Relaxed structures: ZrNiCuSi2

In ZrNiCuSi2, every Zr atom was replaced by Ti, Hf or Ta. Each began in the structure of ZrNiCuSi2, and the atoms and the lattice relaxed within its symmetry.

ZrNiCuSi2 (I-4m2), relaxed in AM05 (VASP):
{"group": "I-4m2", "cell": {"a": 3.711, "c": 9.908}, "sites": [["Cu", "2c", 0, 0.5, 0.25], ["Ni", "2d", 0, 0.5, 0.75], ["Si", "4e", 0, 0, 0.384], ["Zr", "2a", 0, 0, 0]]}

ZrNiCuSi2 (I-4m2), relaxed in SG4 (VASP):
{"group": "I-4m2", "cell": {"a": 3.717, "c": 9.916}, "sites": [["Cu", "2c", 0, 0.5, 0.25], ["Ni", "2d", 0, 0.5, 0.75], ["Si", "4e", 0, 0, 0.3841], ["Zr", "2a", 0, 0, 0]]}

TiNiCuSi2 (I-4m2), relaxed in AM05 (VASP):
{"group": "I-4m2", "cell": {"a": 3.559, "c": 10.148}, "sites": [["Cu", "2c", 0, 0.5, 0.25], ["Ni", "2d", 0, 0.5, 0.75], ["Si", "4e", 0, 0, 0.3895], ["Ti", "2a", 0, 0, 0]]}

TiNiCuSi2 (I-4m2), relaxed in SG4 (VASP):
{"group": "I-4m2", "cell": {"a": 3.567, "c": 10.152}, "sites": [["Cu", "2c", 0, 0.5, 0.25], ["Ni", "2d", 0, 0.5, 0.75], ["Si", "4e", 0, 0, 0.3896], ["Ti", "2a", 0, 0, 0]]}

TiNiCuSi2 (I-4m2), relaxed in HISS (our DFT code):
{"group": "I-4m2", "cell": {"a": 3.556, "c": 10.123}, "sites": [["Cu", "2c", 0, 0.5, 0.25], ["Ni", "2d", 0, 0.5, 0.75], ["Si", "4e", 0, 0, 0.3898], ["Ti", "2a", 0, 0, 0]]}

HfNiCuSi2 (I-4m2), relaxed in PBEsol (our DFT code):
{"group": "I-4m2", "cell": {"a": 3.694, "c": 9.901}, "sites": [["Cu", "2c", 0, 0.5, 0.25], ["Hf", "2a", 0, 0, 0], ["Ni", "2d", 0, 0.5, 0.75], ["Si", "4e", 0, 0, 0.3847]]}

HfNiCuSi2 (I-4m2), relaxed in AM05 (VASP):
{"group": "I-4m2", "cell": {"a": 3.685, "c": 9.906}, "sites": [["Cu", "2c", 0, 0.5, 0.25], ["Hf", "2a", 0, 0, 0], ["Ni", "2d", 0, 0.5, 0.75], ["Si", "4e", 0, 0, 0.385]]}

HfNiCuSi2 (I-4m2), relaxed in SG4 (VASP):
{"group": "I-4m2", "cell": {"a": 3.693, "c": 9.911}, "sites": [["Cu", "2c", 0, 0.5, 0.25], ["Hf", "2a", 0, 0, 0], ["Ni", "2d", 0, 0.5, 0.75], ["Si", "4e", 0, 0, 0.385]]}

HfNiCuSi2 (I-4m2), relaxed in HISS (our DFT code):
{"group": "I-4m2", "cell": {"a": 3.71, "c": 9.85}, "sites": [["Cu", "2c", 0, 0.5, 0.25], ["Hf", "2a", 0, 0, 0], ["Ni", "2d", 0, 0.5, 0.75], ["Si", "4e", 0, 0, 0.3843]]}

HfNiCuSi2 (I-4m2), relaxed in HSE06 (our DFT code):
{"group": "I-4m2", "cell": {"a": 3.722, "c": 9.908}, "sites": [["Cu", "2c", 0, 0.5, 0.25], ["Hf", "2a", 0, 0, 0], ["Ni", "2d", 0, 0.5, 0.75], ["Si", "4e", 0, 0, 0.3845]]}

TaNiCuSi2 (I-4m2), relaxed in PBEsol (our DFT code):
{"group": "I-4m2", "cell": {"a": 3.543, "c": 10.241}, "sites": [["Cu", "2c", 0, 0.5, 0.25], ["Ni", "2d", 0, 0.5, 0.75], ["Si", "4e", 0, 0, 0.3892], ["Ta", "2a", 0, 0, 0]]}

TaNiCuSi2 (I-4m2), relaxed in AM05 (VASP):
{"group": "I-4m2", "cell": {"a": 3.534, "c": 10.255}, "sites": [["Cu", "2c", 0, 0.5, 0.25], ["Ni", "2d", 0, 0.5, 0.75], ["Si", "4e", 0, 0, 0.3895], ["Ta", "2a", 0, 0, 0]]}

TaNiCuSi2 (I-4m2), relaxed in SG4 (VASP):
{"group": "I-4m2", "cell": {"a": 3.542, "c": 10.259}, "sites": [["Cu", "2c", 0, 0.5, 0.25], ["Ni", "2d", 0, 0.5, 0.75], ["Si", "4e", 0, 0, 0.3895], ["Ta", "2a", 0, 0, 0]]}

TaNiCuSi2 (I-4m2), relaxed in HISS (our DFT code):
{"group": "I-4m2", "cell": {"a": 3.54, "c": 10.19}, "sites": [["Cu", "2c", 0, 0.5, 0.25], ["Ni", "2d", 0, 0.5, 0.75], ["Si", "4e", 0, 0, 0.3892], ["Ta", "2a", 0, 0, 0]]}

TaNiCuSi2 (I-4m2), relaxed in HSE06 (our DFT code):
{"group": "I-4m2", "cell": {"a": 3.552, "c": 10.265}, "sites": [["Cu", "2c", 0, 0.5, 0.25], ["Ni", "2d", 0, 0.5, 0.75], ["Si", "4e", 0, 0, 0.3894], ["Ta", "2a", 0, 0, 0]]}

TiNiCuSi2 (I-4m2), held on the lattice of ZrNiCuSi2, relaxed in r2SCAN (our DFT code):
{"group": "I-4m2", "cell": {"a": 3.739, "c": 9.912}, "sites": [["Cu", "2c", 0, 0.5, 0.25], ["Ni", "2d", 0, 0.5, 0.75], ["Si", "4e", 0, 0, 0.3852], ["Ti", "2a", 0, 0, 0]]}

TiNiCuSi2 (I-4m2), held on the lattice of ZrNiCuSi2, relaxed in PBEsol (our DFT code):
{"group": "I-4m2", "cell": {"a": 3.718, "c": 9.898}, "sites": [["Cu", "2c", 0, 0.5, 0.25], ["Ni", "2d", 0, 0.5, 0.75], ["Si", "4e", 0, 0, 0.3853], ["Ti", "2a", 0, 0, 0]]}

TiNiCuSi2 (I-4m2), held on the lattice of ZrNiCuSi2, relaxed in AM05 (VASP):
{"group": "I-4m2", "cell": {"a": 3.711, "c": 9.907}, "sites": [["Cu", "2c", 0, 0.5, 0.25], ["Ni", "2d", 0, 0.5, 0.75], ["Si", "4e", 0, 0, 0.3856], ["Ti", "2a", 0, 0, 0]]}

TiNiCuSi2 (I-4m2), held on the lattice of ZrNiCuSi2, relaxed in SG4 (VASP):
{"group": "I-4m2", "cell": {"a": 3.717, "c": 9.916}, "sites": [["Cu", "2c", 0, 0.5, 0.25], ["Ni", "2d", 0, 0.5, 0.75], ["Si", "4e", 0, 0, 0.3857], ["Ti", "2a", 0, 0, 0]]}

TiNiCuSi2 (I-4m2), held on the lattice of ZrNiCuSi2, relaxed in HISS (our DFT code):
{"group": "I-4m2", "cell": {"a": 3.73, "c": 9.852}, "sites": [["Cu", "2c", 0, 0.5, 0.25], ["Ni", "2d", 0, 0.5, 0.75], ["Si", "4e", 0, 0, 0.3855], ["Ti", "2a", 0, 0, 0]]}

TiNiCuSi2 (I-4m2), held on the lattice of ZrNiCuSi2, relaxed in HSE06 (our DFT code):
{"group": "I-4m2", "cell": {"a": 3.74, "c": 9.911}, "sites": [["Cu", "2c", 0, 0.5, 0.25], ["Ni", "2d", 0, 0.5, 0.75], ["Si", "4e", 0, 0, 0.3855], ["Ti", "2a", 0, 0, 0]]}
